Crystal record: Tl3TeI (C2/m)

This crystal was derived from Tl3SCl (C2/m) by replacing S by Te, then replacing Cl by I.

How was it computed?
r2SCAN+rVV10: meta-GGA DFT (our DFT code), gave the structure
HSE06: hybrid DFT (our DFT code), at the r2SCAN+rVV10 geometry
rVV10: plane-wave DFT (our DFT code), relaxed for itself

Computing times, on virtual CPUs of a shared AMD EPYC server
Method | k-points | One run
r2SCAN+rVV10 (our DFT code) | 6×6×2 | 44 s on 2 CPUs
rVV10 (our DFT code) | 6×6×2 | 59 s on 1 CPU
OFR2 (VASP) | 6×6×2 | not given
r2SCAN+SOC (our DFT code) | 6×6×2 | 57 s on 4 CPUs
PBEsol0 (our DFT code) | 3×3×1 | 62 s on 1 CPU
HSE06 (our DFT code) | 3×3×1 | 56 s on 1 CPU
One run is the wall time to compute the 10-atom cell from scratch, at fixed geometry with those k-points, plus any analysis of its bands, orbitals and charges, which differs between methods.

Spin-orbit coupling is left out of the properties listed below, though the crystal holds I, Te and Tl. The formation energy's elemental references include the I2 molecule.

Where are the atoms?
The crystal is monoclinic (C2/m). Its primitive cell in POSCAR format:
Tl3TeI
1.0
6.2396 -2.3045 -0.4348
6.2396 2.3045 -0.4348
-2.8786 0 13.1886
Te I Tl
2 2 6
Direct
0.2224 0.2224 0.8451
0.7776 0.7776 0.1549
0.4139 0.4139 0.6215
0.5861 0.5861 0.3785
0.0997 0.0997 0.1862
0.9003 0.9003 0.8138
0.1229 0.1229 0.5993
0.8771 0.8771 0.4007
0.3992 0.3992 0.0708
0.6008 0.6008 0.9292

What does the calculation predict?
Property | Method and value
Band gap (eV) | r2SCAN+rVV10 gives 0.67, HSE06 gives 0.85, rVV10 gives 0.51
Formation energy (eV/atom) | r2SCAN+rVV10 gives −0.518, rVV10 gives −0.479
Volume per atom (Å³) | r2SCAN+rVV10 gives 37.35, rVV10 gives 38.92
Bulk modulus (GPa) | rVV10 gives 21
Harmonic-mean electron mass (m_e) | r2SCAN+rVV10 gives 0.332, rVV10 gives 0.311

In r2SCAN+rVV10 the gap is indirect; the valence edge is mainly Te p and Tl s; the conduction edge is mainly Tl p. The hybrid PBEsol0 in our DFT code disagrees on the band gap, giving 1.30 eV.

What is known of its stability?
At 0 K, r2SCAN+rVV10 finds no imaginary vibration at the zone centre.